Hexagonal CaLaPd4Ge2 from first principles

The starting structure is a calculated one from the Open Quantum Materials Database.

Method
The geometry is from r2SCAN (our DFT code, 500 eV cutoff) under symmetry constraints. Single-point runs followed with the hybrid HSE06 (our DFT code). Values from PBEsol (our DFT code) and the machine-learned potential PET-OMat-S follow a separate relaxation.

Computing times, on virtual CPUs of a shared AMD EPYC server
Method | k-points | One run
r2SCAN (our DFT code) | 10×10×4 | 92 s on 1 CPU
r2SCAN (VASP) | 10×10×4 | not given
PBEsol (our DFT code) | 10×10×4 | 63 s on 1 CPU
r2SCAN+SOC (our DFT code) | 10×10×4 | 1.8 min on 2 CPUs
HSE06 (our DFT code) | 10×10×4 | 69 s on 12 CPUs
PET-OMat-S | n/a | under 1 s on 1 CPU
One run is the wall time to compute the 8-atom cell from scratch, at fixed geometry with those k-points, plus any analysis of its bands, orbitals and charges, which differs between methods.

HSE06 tends to make a metal's bands too wide and its moments too large, so a GGA is often nearer to measurement. The density of states is a broadened average over interpolated bands, and can be 20% or more from the value at the Fermi level itself.

Structure
The crystal is hexagonal (P-6m2). Its primitive cell in JSON:
{"lattice_angstrom": [[4.3685, 0.0, 0.0], [-2.1843, 3.7833, 0.0], [0.0, 0.0, 9.7373]], "species": ["Ca", "Ge", "Ge", "Pd", "Pd", "Pd", "Pd", "La"], "fractional": [[0.0, 0.0, 0.0], [0.6667, 0.3333, 0.245], [0.6667, 0.3333, 0.755], [0.0, 0.0, 0.3062], [0.0, 0.0, 0.6938], [0.3333, 0.6667, 0.1841], [0.3333, 0.6667, 0.8159], [0.3333, 0.6667, 0.5]]}

Properties
Property | r2SCAN | HSE06 | PBEsol | PET-OMat-S
Formation energy (eV/atom) | −0.764 | n/a | −0.746 | −0.746
Volume per atom (Å³) | 20.12 | n/a | 19.49 | 20.39
Bulk modulus (GPa) | n/a | n/a | 79 | 71
Density of states at E_F (states/eV per atom) | 0.54 | 0.46 | 0.58 | n/a
Shear modulus (GPa) | n/a | n/a | 33 | 27
Debye temperature from elasticity (K) | n/a | n/a | 251 | 229

It has no band gap in r2SCAN. It has none in HSE06 either.

Stability
At 0 K, PBEsol finds no imaginary vibration at the zone centre.